Relaxed structures: In2AlAsSb2

Biaxial strain was applied to In2AlAsSb2 in the (0001) plane. Positive strain is tensile. Indices refer to the conventional cell of the ordered crystal (P3m1). The atoms and the rest of the lattice relaxed, so that the only stress is the imposed one.

In2AlAsSb2 (P3m1), relaxed in N12 (VASP):
{"group": "P3m1", "cell": {"a": 4.413, "c": 21.642}, "sites": [["Al", "1b", "1/3", "2/3", 0.1642], ["Al", "1c", "2/3", "1/3", 0.842], ["As", "1a", 0, 0, 0.1352], ["As", "1b", "1/3", "2/3", 0.2767], ["In", "1a", 0, 0, 0.0133], ["In", "1a", 0, 0, 0.4942], ["In", "1b", "1/3", "2/3", 0.6733], ["In", "1c", "2/3", "1/3", 0.3145], ["Sb", "1a", 0, 0, 0.6239], ["Sb", "1b", "1/3", "2/3", 0.8036], ["Sb", "1c", "2/3", "1/3", 0.4451], ["Sb", "1c", "2/3", "1/3", 0.9638]]}

In2AlAsSb2 (P3m1), relaxed in LDA (Quantum ESPRESSO):
{"group": "P3m1", "cell": {"a": 4.377, "c": 21.431}, "sites": [["Al", "1b", "1/3", "2/3", 0.1641], ["Al", "1c", "2/3", "1/3", 0.8416], ["As", "1a", 0, 0, 0.1356], ["As", "1b", "1/3", "2/3", 0.2778], ["In", "1a", 0, 0, 0.0135], ["In", "1a", 0, 0, 0.4942], ["In", "1b", "1/3", "2/3", 0.6727], ["In", "1c", "2/3", "1/3", 0.3151], ["Sb", "1a", 0, 0, 0.6235], ["Sb", "1b", "1/3", "2/3", 0.8025], ["Sb", "1c", "2/3", "1/3", 0.4453], ["Sb", "1c", "2/3", "1/3", 0.9642]]}

In2AlAsSb2 (P3m1), relaxed in r2SCAN+SOC (our DFT code):
{"group": "P3m1", "cell": {"a": 4.436, "c": 21.78}, "sites": [["Al", "1b", "1/3", "2/3", 0.1646], ["Al", "1c", "2/3", "1/3", 0.842], ["As", "1a", 0, 0, 0.1351], ["As", "1b", "1/3", "2/3", 0.2773], ["In", "1a", 0, 0, 0.0135], ["In", "1a", 0, 0, 0.4942], ["In", "1b", "1/3", "2/3", 0.673], ["In", "1c", "2/3", "1/3", 0.3149], ["Sb", "1a", 0, 0, 0.6235], ["Sb", "1b", "1/3", "2/3", 0.8029], ["Sb", "1c", "2/3", "1/3", 0.4451], ["Sb", "1c", "2/3", "1/3", 0.964]]}

In2AlAsSb2 (P3m1), relaxed in LC-ωPBE (our DFT code):
{"group": "P3m1", "cell": {"a": 4.345, "c": 21.395}, "sites": [["Al", "1b", "1/3", "2/3", 0.1652], ["Al", "1c", "2/3", "1/3", 0.8412], ["As", "1a", 0, 0, 0.1343], ["As", "1b", "1/3", "2/3", 0.2787], ["In", "1a", 0, 0, 0.0128], ["In", "1a", 0, 0, 0.4946], ["In", "1b", "1/3", "2/3", 0.672], ["In", "1c", "2/3", "1/3", 0.3166], ["Sb", "1a", 0, 0, 0.6233], ["Sb", "1b", "1/3", "2/3", 0.8013], ["Sb", "1c", "2/3", "1/3", 0.446], ["Sb", "1c", "2/3", "1/3", 0.964]]}

In2AlAsSb2 (P3m1), -1% biaxial strain in the (0001) plane, relaxed in r2SCAN (our DFT code):
{"group": "P3m1", "cell": {"a": 4.393, "c": 21.905}, "sites": [["Al", "1b", "1/3", "2/3", 0.1647], ["Al", "1c", "2/3", "1/3", 0.8423], ["As", "1a", 0, 0, 0.1348], ["As", "1b", "1/3", "2/3", 0.2768], ["In", "1a", 0, 0, 0.014], ["In", "1a", 0, 0, 0.4947], ["In", "1b", "1/3", "2/3", 0.6736], ["In", "1c", "2/3", "1/3", 0.3152], ["Sb", "1a", 0, 0, 0.6231], ["Sb", "1b", "1/3", "2/3", 0.8026], ["Sb", "1c", "2/3", "1/3", 0.4446], ["Sb", "1c", "2/3", "1/3", 0.9636]]}

In2AlAsSb2 (P3m1), -1% biaxial strain in the (0001) plane, relaxed in PBEsol (our DFT code):
{"group": "P3m1", "cell": {"a": 4.376, "c": 21.79}, "sites": [["Al", "1b", "1/3", "2/3", 0.1643], ["Al", "1c", "2/3", "1/3", 0.8422], ["As", "1a", 0, 0, 0.1352], ["As", "1b", "1/3", "2/3", 0.2769], ["In", "1a", 0, 0, 0.0142], ["In", "1a", 0, 0, 0.4947], ["In", "1b", "1/3", "2/3", 0.6735], ["In", "1c", "2/3", "1/3", 0.3152], ["Sb", "1a", 0, 0, 0.623], ["Sb", "1b", "1/3", "2/3", 0.8024], ["Sb", "1c", "2/3", "1/3", 0.4445], ["Sb", "1c", "2/3", "1/3", 0.9638]]}

In2AlAsSb2 (P3m1), -1% biaxial strain in the (0001) plane, relaxed in r2SCAN+SOC (our DFT code):
{"group": "P3m1", "cell": {"a": 4.391, "c": 21.904}, "sites": [["Al", "1b", "1/3", "2/3", 0.1647], ["Al", "1c", "2/3", "1/3", 0.8423], ["As", "1a", 0, 0, 0.1348], ["As", "1b", "1/3", "2/3", 0.2768], ["In", "1a", 0, 0, 0.014], ["In", "1a", 0, 0, 0.4947], ["In", "1b", "1/3", "2/3", 0.6736], ["In", "1c", "2/3", "1/3", 0.3152], ["Sb", "1a", 0, 0, 0.6231], ["Sb", "1b", "1/3", "2/3", 0.8025], ["Sb", "1c", "2/3", "1/3", 0.4446], ["Sb", "1c", "2/3", "1/3", 0.9636]]}

In2AlAsSb2 (P3m1), -1% biaxial strain in the (0001) plane, relaxed in HSE06 (our DFT code):
{"group": "P3m1", "cell": {"a": 4.387, "c": 21.85}, "sites": [["Al", "1b", "1/3", "2/3", 0.165], ["Al", "1c", "2/3", "1/3", 0.8417], ["As", "1a", 0, 0, 0.1343], ["As", "1b", "1/3", "2/3", 0.2774], ["In", "1a", 0, 0, 0.013], ["In", "1a", 0, 0, 0.4949], ["In", "1b", "1/3", "2/3", 0.6728], ["In", "1c", "2/3", "1/3", 0.3167], ["Sb", "1a", 0, 0, 0.6233], ["Sb", "1b", "1/3", "2/3", 0.802], ["Sb", "1c", "2/3", "1/3", 0.4455], ["Sb", "1c", "2/3", "1/3", 0.9633]]}

In2AlAsSb2 (P3m1), -1% biaxial strain in the (0001) plane, relaxed in LC-ωPBE (our DFT code):
{"group": "P3m1", "cell": {"a": 4.302, "c": 21.522}, "sites": [["Al", "1b", "1/3", "2/3", 0.1654], ["Al", "1c", "2/3", "1/3", 0.8416], ["As", "1a", 0, 0, 0.134], ["As", "1b", "1/3", "2/3", 0.2782], ["In", "1a", 0, 0, 0.0134], ["In", "1a", 0, 0, 0.4951], ["In", "1b", "1/3", "2/3", 0.6726], ["In", "1c", "2/3", "1/3", 0.3169], ["Sb", "1a", 0, 0, 0.6229], ["Sb", "1b", "1/3", "2/3", 0.801], ["Sb", "1c", "2/3", "1/3", 0.4454], ["Sb", "1c", "2/3", "1/3", 0.9636]]}

In2AlAsSb2 (P3m1), +1% biaxial strain in the (0001) plane, relaxed in r2SCAN (our DFT code):
{"group": "P3m1", "cell": {"a": 4.482, "c": 21.662}, "sites": [["Al", "1b", "1/3", "2/3", 0.1645], ["Al", "1c", "2/3", "1/3", 0.8416], ["As", "1a", 0, 0, 0.1354], ["As", "1b", "1/3", "2/3", 0.2778], ["In", "1a", 0, 0, 0.0129], ["In", "1a", 0, 0, 0.4937], ["In", "1b", "1/3", "2/3", 0.6724], ["In", "1c", "2/3", "1/3", 0.3146], ["Sb", "1a", 0, 0, 0.6239], ["Sb", "1b", "1/3", "2/3", 0.8032], ["Sb", "1c", "2/3", "1/3", 0.4456], ["Sb", "1c", "2/3", "1/3", 0.9644]]}

In2AlAsSb2 (P3m1), +1% biaxial strain in the (0001) plane, relaxed in PBEsol (our DFT code):
{"group": "P3m1", "cell": {"a": 4.464, "c": 21.526}, "sites": [["Al", "1b", "1/3", "2/3", 0.1639], ["Al", "1c", "2/3", "1/3", 0.8415], ["As", "1a", 0, 0, 0.136], ["As", "1b", "1/3", "2/3", 0.2779], ["In", "1a", 0, 0, 0.0132], ["In", "1a", 0, 0, 0.4935], ["In", "1b", "1/3", "2/3", 0.6723], ["In", "1c", "2/3", "1/3", 0.3144], ["Sb", "1a", 0, 0, 0.6239], ["Sb", "1b", "1/3", "2/3", 0.8032], ["Sb", "1c", "2/3", "1/3", 0.4456], ["Sb", "1c", "2/3", "1/3", 0.9647]]}

In2AlAsSb2 (P3m1), +1% biaxial strain in the (0001) plane, relaxed in r2SCAN+SOC (our DFT code):
{"group": "P3m1", "cell": {"a": 4.48, "c": 21.66}, "sites": [["Al", "1b", "1/3", "2/3", 0.1645], ["Al", "1c", "2/3", "1/3", 0.8416], ["As", "1a", 0, 0, 0.1354], ["As", "1b", "1/3", "2/3", 0.2778], ["In", "1a", 0, 0, 0.013], ["In", "1a", 0, 0, 0.4936], ["In", "1b", "1/3", "2/3", 0.6724], ["In", "1c", "2/3", "1/3", 0.3145], ["Sb", "1a", 0, 0, 0.6239], ["Sb", "1b", "1/3", "2/3", 0.8032], ["Sb", "1c", "2/3", "1/3", 0.4456], ["Sb", "1c", "2/3", "1/3", 0.9645]]}

In2AlAsSb2 (P3m1), +1% biaxial strain in the (0001) plane, relaxed in HSE06 (our DFT code):
{"group": "P3m1", "cell": {"a": 4.475, "c": 21.614}, "sites": [["Al", "1b", "1/3", "2/3", 0.1647], ["Al", "1c", "2/3", "1/3", 0.841], ["As", "1a", 0, 0, 0.1348], ["As", "1b", "1/3", "2/3", 0.2783], ["In", "1a", 0, 0, 0.0118], ["In", "1a", 0, 0, 0.494], ["In", "1b", "1/3", "2/3", 0.6717], ["In", "1c", "2/3", "1/3", 0.3161], ["Sb", "1a", 0, 0, 0.6242], ["Sb", "1b", "1/3", "2/3", 0.8027], ["Sb", "1c", "2/3", "1/3", 0.4466], ["Sb", "1c", "2/3", "1/3", 0.9641]]}

In2AlAsSb2 (P3m1), +1% biaxial strain in the (0001) plane, relaxed in LC-ωPBE (our DFT code):
{"group": "P3m1", "cell": {"a": 4.388, "c": 21.277}, "sites": [["Al", "1b", "1/3", "2/3", 0.1651], ["Al", "1c", "2/3", "1/3", 0.8409], ["As", "1a", 0, 0, 0.1344], ["As", "1b", "1/3", "2/3", 0.2792], ["In", "1a", 0, 0, 0.0122], ["In", "1a", 0, 0, 0.4941], ["In", "1b", "1/3", "2/3", 0.6714], ["In", "1c", "2/3", "1/3", 0.3163], ["Sb", "1a", 0, 0, 0.6238], ["Sb", "1b", "1/3", "2/3", 0.8017], ["Sb", "1c", "2/3", "1/3", 0.4465], ["Sb", "1c", "2/3", "1/3", 0.9644]]}

In2AlAsSb2 (P3m1), +2% biaxial strain in the (0001) plane, relaxed in r2SCAN (our DFT code):
{"group": "P3m1", "cell": {"a": 4.526, "c": 21.546}, "sites": [["Al", "1b", "1/3", "2/3", 0.1644], ["Al", "1c", "2/3", "1/3", 0.8413], ["As", "1a", 0, 0, 0.1357], ["As", "1b", "1/3", "2/3", 0.2783], ["In", "1a", 0, 0, 0.0124], ["In", "1a", 0, 0, 0.4932], ["In", "1b", "1/3", "2/3", 0.6718], ["In", "1c", "2/3", "1/3", 0.3143], ["Sb", "1a", 0, 0, 0.6243], ["Sb", "1b", "1/3", "2/3", 0.8034], ["Sb", "1c", "2/3", "1/3", 0.4462], ["Sb", "1c", "2/3", "1/3", 0.9648]]}

In2AlAsSb2 (P3m1), +2% biaxial strain in the (0001) plane, relaxed in PBEsol (our DFT code):
{"group": "P3m1", "cell": {"a": 4.508, "c": 21.398}, "sites": [["Al", "1b", "1/3", "2/3", 0.1638], ["Al", "1c", "2/3", "1/3", 0.8411], ["As", "1a", 0, 0, 0.1363], ["As", "1b", "1/3", "2/3", 0.2785], ["In", "1a", 0, 0, 0.0127], ["In", "1a", 0, 0, 0.493], ["In", "1b", "1/3", "2/3", 0.6717], ["In", "1c", "2/3", "1/3", 0.3139], ["Sb", "1a", 0, 0, 0.6243], ["Sb", "1b", "1/3", "2/3", 0.8035], ["Sb", "1c", "2/3", "1/3", 0.4461], ["Sb", "1c", "2/3", "1/3", 0.9652]]}

In2AlAsSb2 (P3m1), +2% biaxial strain in the (0001) plane, relaxed in N12 (VASP):
{"group": "P3m1", "cell": {"a": 4.501, "c": 21.412}, "sites": [["Al", "1b", "1/3", "2/3", 0.1639], ["Al", "1c", "2/3", "1/3", 0.8414], ["As", "1a", 0, 0, 0.1359], ["As", "1b", "1/3", "2/3", 0.2776], ["In", "1a", 0, 0, 0.0124], ["In", "1a", 0, 0, 0.4932], ["In", "1b", "1/3", "2/3", 0.6722], ["In", "1c", "2/3", "1/3", 0.3138], ["Sb", "1a", 0, 0, 0.6247], ["Sb", "1b", "1/3", "2/3", 0.8042], ["Sb", "1c", "2/3", "1/3", 0.4461], ["Sb", "1c", "2/3", "1/3", 0.9647]]}

In2AlAsSb2 (P3m1), +2% biaxial strain in the (0001) plane, relaxed in LDA (Quantum ESPRESSO):
{"group": "P3m1", "cell": {"a": 4.465, "c": 21.167}, "sites": [["Al", "1b", "1/3", "2/3", 0.1637], ["Al", "1c", "2/3", "1/3", 0.8408], ["As", "1a", 0, 0, 0.1364], ["As", "1b", "1/3", "2/3", 0.2788], ["In", "1a", 0, 0, 0.0125], ["In", "1a", 0, 0, 0.493], ["In", "1b", "1/3", "2/3", 0.6714], ["In", "1c", "2/3", "1/3", 0.3142], ["Sb", "1a", 0, 0, 0.6243], ["Sb", "1b", "1/3", "2/3", 0.8033], ["Sb", "1c", "2/3", "1/3", 0.4463], ["Sb", "1c", "2/3", "1/3", 0.9652]]}

In2AlAsSb2 (P3m1), +2% biaxial strain in the (0001) plane, relaxed in r2SCAN+SOC (our DFT code):
{"group": "P3m1", "cell": {"a": 4.524, "c": 21.542}, "sites": [["Al", "1b", "1/3", "2/3", 0.1644], ["Al", "1c", "2/3", "1/3", 0.8413], ["As", "1a", 0, 0, 0.1357], ["As", "1b", "1/3", "2/3", 0.2783], ["In", "1a", 0, 0, 0.0125], ["In", "1a", 0, 0, 0.4931], ["In", "1b", "1/3", "2/3", 0.6718], ["In", "1c", "2/3", "1/3", 0.3142], ["Sb", "1a", 0, 0, 0.6243], ["Sb", "1b", "1/3", "2/3", 0.8034], ["Sb", "1c", "2/3", "1/3", 0.4461], ["Sb", "1c", "2/3", "1/3", 0.9649]]}

In2AlAsSb2 (P3m1), +2% biaxial strain in the (0001) plane, relaxed in HSE06 (our DFT code):
{"group": "P3m1", "cell": {"a": 4.52, "c": 21.506}, "sites": [["Al", "1b", "1/3", "2/3", 0.1645], ["Al", "1c", "2/3", "1/3", 0.8407], ["As", "1a", 0, 0, 0.135], ["As", "1b", "1/3", "2/3", 0.2787], ["In", "1a", 0, 0, 0.0113], ["In", "1a", 0, 0, 0.4936], ["In", "1b", "1/3", "2/3", 0.6713], ["In", "1c", "2/3", "1/3", 0.3157], ["Sb", "1a", 0, 0, 0.6246], ["Sb", "1b", "1/3", "2/3", 0.803], ["Sb", "1c", "2/3", "1/3", 0.4471], ["Sb", "1c", "2/3", "1/3", 0.9645]]}

In2AlAsSb2 (P3m1), +2% biaxial strain in the (0001) plane, relaxed in LC-ωPBE (our DFT code):
{"group": "P3m1", "cell": {"a": 4.432, "c": 21.163}, "sites": [["Al", "1b", "1/3", "2/3", 0.1651], ["Al", "1c", "2/3", "1/3", 0.8405], ["As", "1a", 0, 0, 0.1346], ["As", "1b", "1/3", "2/3", 0.2797], ["In", "1a", 0, 0, 0.0115], ["In", "1a", 0, 0, 0.4936], ["In", "1b", "1/3", "2/3", 0.6708], ["In", "1c", "2/3", "1/3", 0.3161], ["Sb", "1a", 0, 0, 0.6242], ["Sb", "1b", "1/3", "2/3", 0.802], ["Sb", "1c", "2/3", "1/3", 0.4471], ["Sb", "1c", "2/3", "1/3", 0.9648]]}

In2AlAsSb2 (P3m1), +2% biaxial strain in the (0001) plane, other dimensions held, relaxed in r2SCAN (our DFT code):
{"group": "P3m1", "cell": {"a": 4.526, "c": 21.782}, "sites": [["Al", "1b", "1/3", "2/3", 0.1647], ["Al", "1c", "2/3", "1/3", 0.8416], ["As", "1a", 0, 0, 0.1351], ["As", "1b", "1/3", "2/3", 0.2779], ["In", "1a", 0, 0, 0.0126], ["In", "1a", 0, 0, 0.4935], ["In", "1b", "1/3", "2/3", 0.6721], ["In", "1c", "2/3", "1/3", 0.3147], ["Sb", "1a", 0, 0, 0.6241], ["Sb", "1b", "1/3", "2/3", 0.8031], ["Sb", "1c", "2/3", "1/3", 0.446], ["Sb", "1c", "2/3", "1/3", 0.9645]]}

In2AlAsSb2 (P3m1), +2% biaxial strain in the (0001) plane, other dimensions held, relaxed in PBEsol (our DFT code):
{"group": "P3m1", "cell": {"a": 4.508, "c": 21.656}, "sites": [["Al", "1b", "1/3", "2/3", 0.1642], ["Al", "1c", "2/3", "1/3", 0.8414], ["As", "1a", 0, 0, 0.1356], ["As", "1b", "1/3", "2/3", 0.2781], ["In", "1a", 0, 0, 0.0128], ["In", "1a", 0, 0, 0.4934], ["In", "1b", "1/3", "2/3", 0.672], ["In", "1c", "2/3", "1/3", 0.3145], ["Sb", "1a", 0, 0, 0.6241], ["Sb", "1b", "1/3", "2/3", 0.8031], ["Sb", "1c", "2/3", "1/3", 0.446], ["Sb", "1c", "2/3", "1/3", 0.9648]]}

In2AlAsSb2 (P3m1), +2% biaxial strain in the (0001) plane, other dimensions held, relaxed in r2SCAN+SOC (our DFT code):
{"group": "P3m1", "cell": {"a": 4.524, "c": 21.78}, "sites": [["Al", "1b", "1/3", "2/3", 0.1647], ["Al", "1c", "2/3", "1/3", 0.8416], ["As", "1a", 0, 0, 0.1351], ["As", "1b", "1/3", "2/3", 0.2779], ["In", "1a", 0, 0, 0.0127], ["In", "1a", 0, 0, 0.4935], ["In", "1b", "1/3", "2/3", 0.6721], ["In", "1c", "2/3", "1/3", 0.3146], ["Sb", "1a", 0, 0, 0.6241], ["Sb", "1b", "1/3", "2/3", 0.8031], ["Sb", "1c", "2/3", "1/3", 0.446], ["Sb", "1c", "2/3", "1/3", 0.9646]]}

In2AlAsSb2 (P3m1), +2% biaxial strain in the (0001) plane, other dimensions held, relaxed in HSE06 (our DFT code):
{"group": "P3m1", "cell": {"a": 4.52, "c": 21.731}, "sites": [["Al", "1b", "1/3", "2/3", 0.1649], ["Al", "1c", "2/3", "1/3", 0.8408], ["As", "1a", 0, 0, 0.1344], ["As", "1b", "1/3", "2/3", 0.2785], ["In", "1a", 0, 0, 0.0112], ["In", "1a", 0, 0, 0.494], ["In", "1b", "1/3", "2/3", 0.6713], ["In", "1c", "2/3", "1/3", 0.3166], ["Sb", "1a", 0, 0, 0.6245], ["Sb", "1b", "1/3", "2/3", 0.8026], ["Sb", "1c", "2/3", "1/3", 0.4472], ["Sb", "1c", "2/3", "1/3", 0.9641]]}

In2AlAsSb2 (P3m1), +2% biaxial strain in the (0001) plane, other dimensions held, relaxed in LC-ωPBE (our DFT code):
{"group": "P3m1", "cell": {"a": 4.432, "c": 21.398}, "sites": [["Al", "1b", "1/3", "2/3", 0.1654], ["Al", "1c", "2/3", "1/3", 0.8408], ["As", "1a", 0, 0, 0.1341], ["As", "1b", "1/3", "2/3", 0.2794], ["In", "1a", 0, 0, 0.0118], ["In", "1a", 0, 0, 0.494], ["In", "1b", "1/3", "2/3", 0.6711], ["In", "1c", "2/3", "1/3", 0.3165], ["Sb", "1a", 0, 0, 0.6239], ["Sb", "1b", "1/3", "2/3", 0.8016], ["Sb", "1c", "2/3", "1/3", 0.4469], ["Sb", "1c", "2/3", "1/3", 0.9646]]}
